Relaxed structures: Yb2Pd2In

In Yb2Pd2In, one In atom in 6 was replaced by Mg, Cd or Pb. All runs used one cell of 30 atoms, in which the atoms and the lattice relaxed.

Yb2Pd2In (P4/mbm), relaxed in PBEsol (VASP):
{"group": "P4/mbm", "cell": {"a": 7.352, "c": 3.81}, "sites": [["In", "2b", 0, 0, 0.5], ["Pd", "4h", 0.1348, 0.3652, 0.5], ["Yb", "4g", 0.1655, 0.6655, 0]]}

Yb2Pd2In (P4/mbm), relaxed in LDA (our DFT code):
{"group": "P4/mbm", "cell": {"a": 7.317, "c": 3.788}, "sites": [["In", "2b", 0, 0, 0.5], ["Pd", "4h", 0.1322, 0.3678, 0.5], ["Yb", "4g", 0.1691, 0.6691, 0]]}

Yb2Pd2In (P4/mbm), relaxed in HSE06 (our DFT code):
{"group": "P4/mbm", "cell": {"a": 7.554, "c": 4.042}, "sites": [["In", "2b", 0, 0, 0.5], ["Pd", "4h", 0.1335, 0.3665, 0.5], ["Yb", "4g", 0.1681, 0.6681, 0]]}

Mg substituting for In in Yb2Pd2In (P4/mbm), 1 in 6, relaxed in r2SCAN (our DFT code):
{"group": "P4/m", "cell": {"a": 7.488, "c": 11.653}, "sites": [["In", "1c", 0.5, 0.5, 0], ["In", "2g", 0, 0, 0.3288], ["In", "2h", 0.5, 0.5, 0.3358], ["Mg", "1a", 0, 0, 0], ["Pd", "4j", 0.1284, 0.3643, 0], ["Pd", "8l", 0.1308, 0.3669, 0.3333], ["Yb", "4k", 0.1692, 0.67, 0.5], ["Yb", "8l", 0.1721, 0.6659, 0.1668]]}

Mg substituting for In in Yb2Pd2In (P4/mbm), 1 in 6, relaxed in PBEsol (VASP):
{"group": "P4/m", "cell": {"a": 7.342, "c": 11.494}, "sites": [["In", "1c", 0.5, 0.5, 0], ["In", "2g", 0, 0, 0.3323], ["In", "2h", 0.5, 0.5, 0.336], ["Mg", "1a", 0, 0, 0], ["Pd", "4j", 0.1313, 0.361, 0], ["Pd", "8l", 0.1335, 0.3637, 0.3331], ["Yb", "4k", 0.1652, 0.666, 0.5], ["Yb", "8l", 0.1687, 0.661, 0.1667]]}

Mg substituting for In in Yb2Pd2In (P4/mbm), 1 in 6, relaxed in LDA (our DFT code):
{"group": "P4/m", "cell": {"a": 7.308, "c": 11.399}, "sites": [["In", "1c", 0.5, 0.5, 0], ["In", "2g", 0, 0, 0.33], ["In", "2h", 0.5, 0.5, 0.3354], ["Mg", "1a", 0, 0, 0], ["Pd", "4j", 0.129, 0.3636, 0], ["Pd", "8l", 0.131, 0.3661, 0.3331], ["Yb", "4k", 0.1691, 0.669, 0.5], ["Yb", "8l", 0.1718, 0.6649, 0.1667]]}

Mg substituting for In in Yb2Pd2In (P4/mbm), 1 in 6, relaxed in HSE06 (our DFT code):
{"group": "P4/m", "cell": {"a": 7.541, "c": 12.184}, "sites": [["In", "1c", 0.5, 0.5, 0], ["In", "2g", 0, 0, 0.3314], ["In", "2h", 0.5, 0.5, 0.3352], ["Mg", "1a", 0, 0, 0], ["Pd", "4j", 0.1308, 0.3642, 0], ["Pd", "8l", 0.133, 0.3657, 0.3332], ["Yb", "4k", 0.1677, 0.6689, 0.5], ["Yb", "8l", 0.1703, 0.6655, 0.1668]]}

Cd substituting for In in Yb2Pd2In (P4/mbm), 1 in 6, relaxed in r2SCAN (our DFT code):
{"group": "P4/m", "cell": {"a": 7.492, "c": 11.629}, "sites": [["Cd", "1a", 0, 0, 0], ["In", "1c", 0.5, 0.5, 0], ["In", "2g", 0, 0, 0.3356], ["In", "2h", 0.5, 0.5, 0.3327], ["Pd", "4j", 0.1326, 0.3697, 0], ["Pd", "8l", 0.1314, 0.3677, 0.3328], ["Yb", "4k", 0.1702, 0.6689, 0.5], ["Yb", "8l", 0.1694, 0.6697, 0.1661]]}

Cd substituting for In in Yb2Pd2In (P4/mbm), 1 in 6, relaxed in PBEsol (VASP):
{"group": "P4/m", "cell": {"a": 7.342, "c": 11.461}, "sites": [["Cd", "1a", 0, 0, 0], ["In", "1c", 0.5, 0.5, 0], ["In", "2g", 0, 0, 0.3385], ["In", "2h", 0.5, 0.5, 0.3317], ["Pd", "4j", 0.1369, 0.368, 0], ["Pd", "8l", 0.1347, 0.3653, 0.3325], ["Yb", "4k", 0.1666, 0.6645, 0.5], ["Yb", "8l", 0.1642, 0.6674, 0.1651]]}

Cd substituting for In in Yb2Pd2In (P4/mbm), 1 in 6, relaxed in LDA (our DFT code):
{"group": "P4/m", "cell": {"a": 7.313, "c": 11.373}, "sites": [["Cd", "1a", 0, 0, 0], ["In", "1c", 0.5, 0.5, 0], ["In", "2g", 0, 0, 0.3359], ["In", "2h", 0.5, 0.5, 0.3321], ["Pd", "4j", 0.1328, 0.3687, 0], ["Pd", "8l", 0.1319, 0.3674, 0.3328], ["Yb", "4k", 0.1699, 0.6682, 0.5], ["Yb", "8l", 0.1686, 0.6695, 0.1659]]}

Cd substituting for In in Yb2Pd2In (P4/mbm), 1 in 6, relaxed in HSE06 (our DFT code):
{"group": "P4/m", "cell": {"a": 7.55, "c": 12.148}, "sites": [["Cd", "1a", 0, 0, 0], ["In", "1c", 0.5, 0.5, 0], ["In", "2g", 0, 0, 0.3357], ["In", "2h", 0.5, 0.5, 0.3324], ["Pd", "4j", 0.1369, 0.3719, 0], ["Pd", "8l", 0.1338, 0.3669, 0.3328], ["Yb", "4k", 0.1684, 0.6681, 0.5], ["Yb", "8l", 0.1674, 0.6697, 0.1659]]}

Pb substituting for In in Yb2Pd2In (P4/mbm), 1 in 6, relaxed in r2SCAN (our DFT code):
{"group": "P4/m", "cell": {"a": 7.529, "c": 11.556}, "sites": [["In", "1c", 0.5, 0.5, 0], ["In", "2g", 0, 0, 0.3382], ["In", "2h", 0.5, 0.5, 0.332], ["Pb", "1a", 0, 0, 0], ["Pd", "4j", 0.1396, 0.3793, 0], ["Pd", "8l", 0.1324, 0.3701, 0.3335], ["Yb", "4k", 0.1698, 0.6696, 0.5], ["Yb", "8l", 0.1676, 0.673, 0.1669]]}

Pb substituting for In in Yb2Pd2In (P4/mbm), 1 in 6, relaxed in PBEsol (VASP):
{"group": "P4/m", "cell": {"a": 7.393, "c": 11.332}, "sites": [["In", "1c", 0.5, 0.5, 0], ["In", "2g", 0, 0, 0.3347], ["In", "2h", 0.5, 0.5, 0.3319], ["Pb", "1a", 0, 0, 0], ["Pd", "4j", 0.1422, 0.3741, 0], ["Pd", "8l", 0.1357, 0.3664, 0.3334], ["Yb", "4k", 0.1654, 0.665, 0.5], ["Yb", "8l", 0.1636, 0.6676, 0.1664]]}

Pb substituting for In in Yb2Pd2In (P4/mbm), 1 in 6, relaxed in LDA (our DFT code):
{"group": "P4/m", "cell": {"a": 7.353, "c": 11.298}, "sites": [["In", "1c", 0.5, 0.5, 0], ["In", "2g", 0, 0, 0.3369], ["In", "2h", 0.5, 0.5, 0.3323], ["Pb", "1a", 0, 0, 0], ["Pd", "4j", 0.1386, 0.3776, 0], ["Pd", "8l", 0.1326, 0.3696, 0.3336], ["Yb", "4k", 0.1692, 0.6693, 0.5], ["Yb", "8l", 0.1675, 0.672, 0.167]]}

Pb substituting for In in Yb2Pd2In (P4/mbm), 1 in 6, relaxed in HSE06 (our DFT code):
{"group": "P4/m", "cell": {"a": 7.515, "c": 12.314}, "sites": [["In", "1c", 0.5, 0.5, 0], ["In", "2g", 0, 0, 0.3368], ["In", "2h", 0.5, 0.5, 0.3326], ["Pb", "1a", 0, 0, 0], ["Pd", "4j", 0.1431, 0.3792, 0], ["Pd", "8l", 0.1359, 0.3693, 0.3338], ["Yb", "4k", 0.1677, 0.67, 0.5], ["Yb", "8l", 0.1657, 0.6736, 0.1672]]}
